Computed properties of TaVGe2Si2 (C2/m)

TaVGe2Si2 was built from TaMoGe2Si2 (C2/m; itself made from MoSi2 by substitution) by replacing Mo by V.

Method
Structure relaxed by r2SCAN in our DFT code. Relaxed separately: the hybrid HSE06 (our DFT code).

Computing times, on virtual CPUs of a shared Intel Xeon server
Method | k-points | One run
r2SCAN (our DFT code) | 13×13×7 | 2.7 min on 1 CPU
r2SCAN+SOC (our DFT code) | 13×13×7 | 1.8 min on 4 CPUs
HSE06 (our DFT code) | 11×11×6 | 66 s on 8 CPUs
One run is the wall time to compute the 6-atom cell from scratch, at fixed geometry with those k-points, plus any analysis of its bands, orbitals and charges, which differs between methods.

The plasma energy is the unscreened one, from the bands' slopes on the Fermi surface, which was sampled on a fine grid of its own, and not on the k-mesh. It is not the plasmon's energy, which is shifted by transitions between bands. Among metals that have been measured, Drude fits to optical data mostly come within 10% of such values for simple and noble metals. They are up to about 40% lower for transition metals and their compounds, and lower still for strongly correlated ones. The mean over directions is a root mean square. Spin-orbit coupling can matter with Ta: in tests on metals with 5d elements, it lowered the plasma energy by 5% typically and 17% at most. The resistivity is only the part that phonons cause in a perfect, ordered crystal, by the Boltzmann equation with harmonic phonons and no thermal expansion. In tests, half of 74 compounds measured 1.1 to 2 times r2SCAN's value, or 1.2 to 2.1 times PBEsol's, in part from their defects. A quarter measured more, carbides often several times as much, and a few about a third less than was computed. Spin-orbit coupling is left out, and can matter with Ta: in tests with Ta, W, Re, Ir and Pt, leaving it out put the resistivity 4 to 36% low. The mean over directions is the inverse of the mean conductivity, and is near a polycrystal's value. HSE06 tends to make a metal's bands too wide and its moments too large, so a GGA is often nearer to measurement.

Structure
data_TaVGe2Si2
_symmetry_space_group_name_H-M 'C2/m'
_symmetry_Int_Tables_number 12
_cell_length_a 8.755
_cell_length_b 3.274
_cell_length_c 6.527
_cell_angle_alpha 90
_cell_angle_beta 111.67
_cell_angle_gamma 90
loop_
_atom_site_label
_atom_site_fract_x
_atom_site_fract_y
_atom_site_fract_z
Si1 0.3363 0 0.1724
Ge1 0.3357 0 0.6624
V1 0 0 0.5
Ta1 0 0 0

Properties
Formation energy (eV/atom): r2SCAN gives −0.196, HSE06 gives −0.262
Volume per atom (Å³): r2SCAN gives 14.49, HSE06 gives 14.38
Resistivity from phonons at 300 K (mean over directions), in μΩ cm: r2SCAN gives 12.7
Drude plasma energy (mean over directions), in eV: r2SCAN gives 5.09

It has no band gap in r2SCAN, and the states at the Fermi level are mainly V d and Ta d. It has none in HSE06 either. SOGGA in the program VASP disagrees on the formation energy, giving −0.430 eV/atom.

Stability
At 0 K, r2SCAN finds no imaginary vibration in a supercell of 192 atoms.